Relaxed structures: LaScAl2

In LaScAl2, one Sc atom in 8 was replaced by Ti, Mn or Y. All runs used one cell of 32 atoms, in which the atoms and the lattice relaxed.

LaScAl2 (Fm-3m), relaxed in r2SCAN+rVV10:
{"group": "Fm-3m", "cell": {"a": 7.171}, "sites": [["Al", "8c", 0.25, 0.25, 0.25], ["La", "4a", 0, 0, 0], ["Sc", "4b", 0, 0, 0.5]]}

LaScAl2 (Fm-3m), relaxed in HSE12s:
{"group": "Fm-3m", "cell": {"a": 7.192}, "sites": [["Al", "8c", 0.25, 0.25, 0.25], ["La", "4a", 0, 0, 0], ["Sc", "4b", 0, 0, 0.5]]}

LaScAl2 (Fm-3m), relaxed in HSE06:
{"group": "Fm-3m", "cell": {"a": 7.181}, "sites": [["Al", "8c", 0.25, 0.25, 0.25], ["La", "4a", 0, 0, 0], ["Sc", "4b", 0, 0, 0.5]]}

Ti substituting for Sc in LaScAl2 (Fm-3m), 1 in 8, relaxed in r2SCAN:
{"group": "Fm-3m", "cell": {"a": 14.342}, "sites": [["Al", "32f", 0.1221, 0.1221, 0.3779], ["Al", "32f", 0.125, 0.125, 0.125], ["La", "8c", 0.25, 0.25, 0.25], ["La", "24e", 0, 0, 0.2493], ["Sc", "4a", 0, 0, 0], ["Sc", "24d", 0, 0.25, 0.25], ["Ti", "4b", 0, 0, 0.5]]}

Ti substituting for Sc in LaScAl2 (Fm-3m), 1 in 8, relaxed in PBEsol:
{"group": "Fm-3m", "cell": {"a": 14.183}, "sites": [["Al", "32f", 0.1225, 0.1225, 0.3775], ["Al", "32f", 0.125, 0.125, 0.125], ["La", "8c", 0.25, 0.25, 0.25], ["La", "24e", 0, 0, 0.2497], ["Sc", "4a", 0, 0, 0], ["Sc", "24d", 0, 0.25, 0.25], ["Ti", "4b", 0, 0, 0.5]]}

Ti substituting for Sc in LaScAl2 (Fm-3m), 1 in 8, relaxed in r2SCAN+rVV10:
{"group": "Fm-3m", "cell": {"a": 14.297}, "sites": [["Al", "32f", 0.1221, 0.1221, 0.3779], ["Al", "32f", 0.1251, 0.1251, 0.1251], ["La", "8c", 0.25, 0.25, 0.25], ["La", "24e", 0, 0, 0.2493], ["Sc", "4a", 0, 0, 0], ["Sc", "24d", 0, 0.25, 0.25], ["Ti", "4b", 0, 0, 0.5]]}

Ti substituting for Sc in LaScAl2 (Fm-3m), 1 in 8, relaxed in HSE12s (doubtful: a missing or small moment may come from starting with too little spin, or none):
{"group": "Fm-3m", "cell": {"a": 14.338}, "sites": [["Al", "32f", 0.1219, 0.1219, 0.3781], ["Al", "32f", 0.1251, 0.1251, 0.1251], ["La", "8c", 0.25, 0.25, 0.25], ["La", "24e", 0, 0, 0.2494], ["Sc", "4a", 0, 0, 0], ["Sc", "24d", 0, 0.25, 0.25], ["Ti", "4b", 0, 0, 0.5]]}

Ti substituting for Sc in LaScAl2 (Fm-3m), 1 in 8, relaxed in HSE06 (doubtful: a missing or small moment may come from starting with too little spin, or none):
{"group": "Fm-3m", "cell": {"a": 14.317}, "sites": [["Al", "32f", 0.122, 0.122, 0.378], ["Al", "32f", 0.1251, 0.1251, 0.1251], ["La", "8c", 0.25, 0.25, 0.25], ["La", "24e", 0, 0, 0.2494], ["Sc", "4a", 0, 0, 0], ["Sc", "24d", 0, 0.25, 0.25], ["Ti", "4b", 0, 0, 0.5]]}

Mn substituting for Sc in LaScAl2 (Fm-3m), 1 in 8, spin-polarized, relaxed in r2SCAN:
{"group": "Fm-3m", "cell": {"a": 14.344}, "sites": [["Al", "32f", 0.1231, 0.1231, 0.3769], ["Al", "32f", 0.1243, 0.1243, 0.1243], ["La", "8c", 0.25, 0.25, 0.25], ["La", "24e", 0, 0, 0.2525], ["Mn", "4b", 0, 0, 0.5], ["Sc", "4a", 0, 0, 0], ["Sc", "24d", 0, 0.25, 0.25]]}

Mn substituting for Sc in LaScAl2 (Fm-3m), 1 in 8, spin-polarized, relaxed in PBEsol:
{"group": "Fm-3m", "cell": {"a": 14.169}, "sites": [["Al", "32f", 0.1218, 0.1218, 0.3782], ["Al", "32f", 0.1245, 0.1245, 0.1245], ["La", "8c", 0.25, 0.25, 0.25], ["La", "24e", 0, 0, 0.2514], ["Mn", "4b", 0, 0, 0.5], ["Sc", "4a", 0, 0, 0], ["Sc", "24d", 0, 0.25, 0.25]]}

Mn substituting for Sc in LaScAl2 (Fm-3m), 1 in 8, spin-polarized, relaxed in r2SCAN+rVV10:
{"group": "Fm-3m", "cell": {"a": 14.296}, "sites": [["Al", "32f", 0.123, 0.123, 0.377], ["Al", "32f", 0.1243, 0.1243, 0.1243], ["La", "8c", 0.25, 0.25, 0.25], ["La", "24e", 0, 0, 0.2525], ["Mn", "4b", 0, 0, 0.5], ["Sc", "4a", 0, 0, 0], ["Sc", "24d", 0, 0.25, 0.25]]}

Mn substituting for Sc in LaScAl2 (Fm-3m), 1 in 8, spin-polarized, relaxed in HSE12s:
{"group": "Fm-3m", "cell": {"a": 14.369}, "sites": [["Al", "32f", 0.124, 0.124, 0.124], ["Al", "32f", 0.125, 0.125, 0.375], ["La", "8c", 0.25, 0.25, 0.25], ["La", "24e", 0, 0, 0.2543], ["Mn", "4b", 0, 0, 0.5], ["Sc", "4a", 0, 0, 0], ["Sc", "24d", 0, 0.25, 0.25]]}

Mn substituting for Sc in LaScAl2 (Fm-3m), 1 in 8, spin-polarized, relaxed in HSE06:
{"group": "Fm-3m", "cell": {"a": 14.334}, "sites": [["Al", "32f", 0.1241, 0.1241, 0.1241], ["Al", "32f", 0.1244, 0.1244, 0.3756], ["La", "8c", 0.25, 0.25, 0.25], ["La", "24e", 0, 0, 0.2538], ["Mn", "4b", 0, 0, 0.5], ["Sc", "4a", 0, 0, 0], ["Sc", "24d", 0, 0.25, 0.25]]}

Y substituting for Sc in LaScAl2 (Fm-3m), 1 in 8, relaxed in r2SCAN:
{"group": "Fm-3m", "cell": {"a": 14.444}, "sites": [["Al", "32f", 0.1255, 0.1255, 0.1255], ["Al", "32f", 0.1269, 0.1269, 0.3731], ["La", "8c", 0.25, 0.25, 0.25], ["La", "24e", 0, 0, 0.2487], ["Sc", "4a", 0, 0, 0], ["Sc", "24d", 0, 0.25, 0.25], ["Y", "4b", 0, 0, 0.5]]}

Y substituting for Sc in LaScAl2 (Fm-3m), 1 in 8, relaxed in PBEsol:
{"group": "Fm-3m", "cell": {"a": 14.279}, "sites": [["Al", "32f", 0.1254, 0.1254, 0.1254], ["Al", "32f", 0.1268, 0.1268, 0.3732], ["La", "8c", 0.25, 0.25, 0.25], ["La", "24e", 0, 0, 0.2488], ["Sc", "4a", 0, 0, 0], ["Sc", "24d", 0, 0.25, 0.25], ["Y", "4b", 0, 0, 0.5]]}

Y substituting for Sc in LaScAl2 (Fm-3m), 1 in 8, relaxed in r2SCAN+rVV10:
{"group": "Fm-3m", "cell": {"a": 14.398}, "sites": [["Al", "32f", 0.1255, 0.1255, 0.1255], ["Al", "32f", 0.1269, 0.1269, 0.3731], ["La", "8c", 0.25, 0.25, 0.25], ["La", "24e", 0, 0, 0.2488], ["Sc", "4a", 0, 0, 0], ["Sc", "24d", 0, 0.25, 0.25], ["Y", "4b", 0, 0, 0.5]]}

Y substituting for Sc in LaScAl2 (Fm-3m), 1 in 8, relaxed in HSE12s:
{"group": "Fm-3m", "cell": {"a": 14.441}, "sites": [["Al", "32f", 0.1256, 0.1256, 0.1256], ["Al", "32f", 0.1266, 0.1266, 0.3734], ["La", "8c", 0.25, 0.25, 0.25], ["La", "24e", 0, 0, 0.2483], ["Sc", "4a", 0, 0, 0], ["Sc", "24d", 0, 0.25, 0.25], ["Y", "4b", 0, 0, 0.5]]}

Y substituting for Sc in LaScAl2 (Fm-3m), 1 in 8, relaxed in HSE06:
{"group": "Fm-3m", "cell": {"a": 14.418}, "sites": [["Al", "32f", 0.1256, 0.1256, 0.1256], ["Al", "32f", 0.1267, 0.1267, 0.3733], ["La", "8c", 0.25, 0.25, 0.25], ["La", "24e", 0, 0, 0.2484], ["Sc", "4a", 0, 0, 0], ["Sc", "24d", 0, 0.25, 0.25], ["Y", "4b", 0, 0, 0.5]]}
